Relaxed structures: Ca2TiTaO6

In Ca2TiTaO6, every Ca atom was replaced by Sr, Ba or Pb. Each began in the structure of Ca2TiTaO6, and the atoms and the lattice relaxed within its symmetry.

Pb2TiTaO6 (I4/m), held on the lattice of Ca2TiTaO6, relaxed in PBEsol (VASP):
{"group": "I4/m", "cell": {"a": 5.443, "c": 7.906}, "sites": [["O", "4e", 0, 0, 0.2513], ["O", "8h", 0.2111, 0.7154, 0.5], ["Pb", "4d", 0, 0.5, 0.25], ["Ta", "2a", 0, 0, 0], ["Ti", "2b", 0, 0, 0.5]]}
